Relaxed structures: ZnS

In ZnS, every Zn atom was replaced by Cd or Sn. Each began in the structure of ZnS, and the atoms and the lattice relaxed within its symmetry.

ZnS (Cmcm), unstable to distortion according to a learned potential, relaxed in vdW-DF-C09 (SIESTA):
{"group": "Cmcm", "cell": {"a": 3.476, "b": 11.74, "c": 3.506}, "sites": [["S", "4c", 0, 0.3706, 0.75], ["Zn", "4c", 0, 0.1648, 0.75]]}

CdS (Cmcm), unstable to distortion according to a learned potential, relaxed in r2SCAN+rVV10 (our DFT code):
{"group": "Cmcm", "cell": {"a": 3.713, "b": 12.275, "c": 3.789}, "sites": [["Cd", "4c", 0, 0.1511, 0.75], ["S", "4c", 0, 0.3688, 0.75]]}

CdS (Cmcm), unstable to distortion according to a learned potential, relaxed in rVV10 (our DFT code):
{"group": "Cmcm", "cell": {"a": 3.785, "b": 12.396, "c": 3.858}, "sites": [["Cd", "4c", 0, 0.1502, 0.75], ["S", "4c", 0, 0.3689, 0.75]]}

CdS (Cmcm), unstable to distortion according to a learned potential, relaxed in vdW-DF-C09 (SIESTA):
{"group": "Cmcm", "cell": {"a": 3.712, "b": 11.839, "c": 3.817}, "sites": [["Cd", "4c", 0, 0.1501, 0.75], ["S", "4c", 0, 0.3737, 0.75]]}

SnS (Cmcm), unstable to distortion according to a learned potential, relaxed in rVV10 (our DFT code):
{"group": "Cmcm", "cell": {"a": 4.143, "b": 11.755, "c": 4.167}, "sites": [["S", "4c", 0, 0.3505, 0.75], ["Sn", "4c", 0, 0.1272, 0.75]]}

SnS (Cmcm), unstable to distortion according to a learned potential, relaxed in vdW-DF-C09 (SIESTA):
{"group": "Cmcm", "cell": {"a": 4.07, "b": 11.362, "c": 4.109}, "sites": [["S", "4c", 0, 0.3545, 0.75], ["Sn", "4c", 0, 0.1224, 0.75]]}

SnS (Cmcm), held on the lattice of ZnS, relaxed in r2SCAN+rVV10 (our DFT code):
{"group": "Cmcm", "cell": {"a": 3.461, "b": 12.194, "c": 3.481}, "sites": [["S", "4c", 0, 0.3307, 0.75], ["Sn", "4c", 0, 0.1003, 0.75]]}

SnS (Cmcm), held on the lattice of ZnS, relaxed in rVV10 (our DFT code):
{"group": "Cmcm", "cell": {"a": 3.534, "b": 12.236, "c": 3.556}, "sites": [["S", "4c", 0, 0.3304, 0.75], ["Sn", "4c", 0, 0.1023, 0.75]]}

SnS (Cmcm), held on the lattice of ZnS, relaxed in vdW-DF-C09 (SIESTA):
{"group": "Cmcm", "cell": {"a": 3.476, "b": 11.739, "c": 3.506}, "sites": [["S", "4c", 0, 0.331, 0.75], ["Sn", "4c", 0, 0.0994, 0.75]]}
